Monoclinic Na3RuF7 from first principles

This crystal was built from Ag3MnF7 (Cm) by replacing Mn by Ti, then replacing Ti by Ru, then replacing Ag by Na.

How was it computed?
Our DFT code relaxed the cell in PBEsol, with our DFT code's soft PAW datasets, plane waves to 420 eV, Gaussian smearing of 0.1 eV. That geometry also served for the hybrid HSE06 (our DFT code). A copy was also relaxed with the machine-learned potential SevenNet-l3i5.

Computing times, on virtual CPUs of a shared AMD EPYC server
Method | k-points | One run
PBEsol (our DFT code) | 6×6×6 | 2.2 min on 1 CPU
r2SCAN (VASP) | 6×6×6 | not given
TASK (VASP) | 6×6×6 | not given
revPBE0 (our DFT code) | 3×3×3 | 2 min on 1 CPU
HSE06 (our DFT code) | 6×6×6 | 3.6 min on 8 CPUs
SevenNet-l3i5 | n/a | under 1 s on 1 CPU
One run is the wall time to compute the 11-atom cell from scratch, at fixed geometry with those k-points, plus any analysis of its bands, orbitals and charges, which differs between methods.

Bulk Na3RuF7 was computed with parallel spins. At its relaxed geometry under PBEsol, the lower of two antiparallel starts ends within 15 meV per magnetic atom, so the true order is left open.

Where are the atoms?
data_Na3RuF7
_symmetry_space_group_name_H-M 'Cm'
_symmetry_Int_Tables_number 8
_cell_length_a 7.77
_cell_length_b 7.566
_cell_length_c 5.925
_cell_angle_alpha 90
_cell_angle_beta 118.64
_cell_angle_gamma 90
loop_
_atom_site_label
_atom_site_fract_x
_atom_site_fract_y
_atom_site_fract_z
F1 0.6517 0 0.827
F2 0.3381 0 0.1822
F3 0.9838 0 0.5901
F4 0.3472 0.1857 0.7691
F5 0.1359 0.3093 0.2271
Ru1 0.4925 0 0.0013
Na1 0.9898 0 0.9523
Na2 0.4973 0.2328 0.5028

What is known of its stability?
At 0 K, PBEsol finds no imaginary vibration at the zone centre.

What does the calculation predict?
Band gap (eV): PBEsol gives 0.00, HSE06 gives 2.55
Formation energy (eV/atom): PBEsol gives −2.280, SevenNet-l3i5 gives −2.344
Spin moment per atom (μB): PBEsol gives 0.18, HSE06 gives 0.18
Volume per atom (Å³): PBEsol gives 13.90, SevenNet-l3i5 gives 14.44

It has no band gap in PBEsol. PBEsol+DMFT in the program w2dynamics has no result, as its self-consistent loop didn't settle.